Relaxed structures: La2PbI2

One point defect at a time was put into La2PbI2: I vacancy; Pb-on-La antisite; Pb vacancy. The perfect cell has 35 atoms. Its lattice was held, and the atoms relaxed.

A neutral I vacancy in La2PbI2 (P-3m1), 35-atom cell, relaxed in r2SCAN+D3(BJ):
{"group": "P3", "cell": {"a": 12.316, "c": 10.879}, "sites": [["I", "1a", 0, 0, 0.3446], ["I", "3d", 0.05, 0.2394, 0.6542], ["I", "3d", 0.1444, 0.7122, 0.347], ["I", "3d", 0.4282, 0.1424, 0.3451], ["I", "3d", 0.474, 0.3805, 0.6536], ["La", "1a", 0, 0, 0.8341], ["La", "1b", "1/3", "2/3", 0.162], ["La", "3d", 0.0496, 0.2398, 0.1674], ["La", "3d", 0.134, 0.7164, 0.8399], ["La", "3d", 0.4295, 0.1417, 0.8329], ["La", "3d", 0.4772, 0.3813, 0.1659], ["Pb", "1c", "2/3", "1/3", 0.9992], ["Pb", "3d", 0.0964, 0.4769, 0.9959], ["Pb", "3d", 0.2379, 0.1877, 0.0019]]}

A neutral I vacancy in La2PbI2 (P-3m1), 35-atom cell, relaxed in rVV10:
{"group": "P3", "cell": {"a": 12.42, "c": 10.778}, "sites": [["I", "1c", "2/3", "1/3", 0.3505], ["I", "3d", 0.0948, 0.4757, 0.3511], ["I", "3d", 0.141, 0.7135, 0.6473], ["I", "3d", 0.2339, 0.1883, 0.3539], ["I", "3d", 0.4278, 0.1439, 0.6478], ["La", "1a", 0, 0, 0.1664], ["La", "1c", "2/3", "1/3", 0.8294], ["La", "3d", 0.0963, 0.4751, 0.8285], ["La", "3d", 0.1437, 0.7147, 0.1701], ["La", "3d", 0.2481, 0.1985, 0.8347], ["La", "3d", 0.4268, 0.1431, 0.1713], ["Pb", "1b", "1/3", "2/3", 0.9995], ["Pb", "3d", 0.0472, 0.2369, 0.9958], ["Pb", "3d", 0.4787, 0.3833, 0.0015]]}

A neutral Pb-on-La antisite in La2PbI2 (P-3m1), 35-atom cell, relaxed in r2SCAN+D3(BJ):
{"group": "P3", "cell": {"a": 12.316, "c": 10.879}, "sites": [["I", "1a", 0, 0, 0.3447], ["I", "1b", "1/3", "2/3", 0.6533], ["I", "3d", 0.0455, 0.2354, 0.6552], ["I", "3d", 0.1266, 0.7187, 0.3538], ["I", "3d", 0.4292, 0.1405, 0.3464], ["I", "3d", 0.477, 0.3795, 0.6541], ["La", "1a", 0, 0, 0.8332], ["La", "3d", 0.0514, 0.2409, 0.172], ["La", "3d", 0.144, 0.7146, 0.8312], ["La", "3d", 0.4293, 0.1441, 0.832], ["La", "3d", 0.4732, 0.3807, 0.1724], ["Pb", "1b", "1/3", "2/3", 0.1287], ["Pb", "1c", "2/3", "1/3", 0.0037], ["Pb", "3d", 0.0893, 0.4719, 0.994], ["Pb", "3d", 0.2378, 0.1913, 0.001]]}

A neutral Pb-on-La antisite in La2PbI2 (P-3m1), 35-atom cell, relaxed in rVV10:
{"group": "P3", "cell": {"a": 12.42, "c": 10.778}, "sites": [["I", "1a", 0, 0, 0.6464], ["I", "1c", "2/3", "1/3", 0.3507], ["I", "3d", 0.0956, 0.4742, 0.3528], ["I", "3d", 0.1442, 0.7134, 0.6478], ["I", "3d", 0.2557, 0.2039, 0.3594], ["I", "3d", 0.4319, 0.1436, 0.6493], ["La", "1c", "2/3", "1/3", 0.8298], ["La", "3d", 0.096, 0.4783, 0.8279], ["La", "3d", 0.1401, 0.7146, 0.1767], ["La", "3d", 0.2373, 0.1892, 0.8268], ["La", "3d", 0.4258, 0.1435, 0.176], ["Pb", "1a", 0, 0, 0.1341], ["Pb", "1b", "1/3", "2/3", 0.0044], ["Pb", "3d", 0.0496, 0.2454, 0.9934], ["Pb", "3d", 0.4747, 0.3793, 0.0014]]}

A neutral Pb vacancy in La2PbI2 (P-3m1), 35-atom cell, relaxed in r2SCAN+D3(BJ):
{"group": "P-3", "cell": {"a": 12.316, "c": 10.879}, "sites": [["I", "2d", "1/3", "2/3", 0.347], ["I", "6g", 0.0463, 0.2331, 0.3423], ["I", "6g", 0.0947, 0.4713, 0.6557], ["La", "2d", "1/3", "2/3", 0.834], ["La", "6g", 0.0481, 0.2406, 0.8371], ["La", "6g", 0.0958, 0.476, 0.1669], ["Pb", "6g", 0.1428, 0.7158, 0.0001]]}

A neutral Pb vacancy in La2PbI2 (P-3m1), 35-atom cell, relaxed in rVV10:
{"group": "P-3", "cell": {"a": 12.42, "c": 10.778}, "sites": [["I", "2d", "1/3", "2/3", 0.3536], ["I", "6g", 0.0461, 0.233, 0.3487], ["I", "6g", 0.0941, 0.4696, 0.6497], ["La", "2d", "1/3", "2/3", 0.8286], ["La", "6g", 0.0474, 0.2382, 0.8348], ["La", "6g", 0.0955, 0.4759, 0.1715], ["Pb", "6g", 0.1433, 0.7156, 0]]}
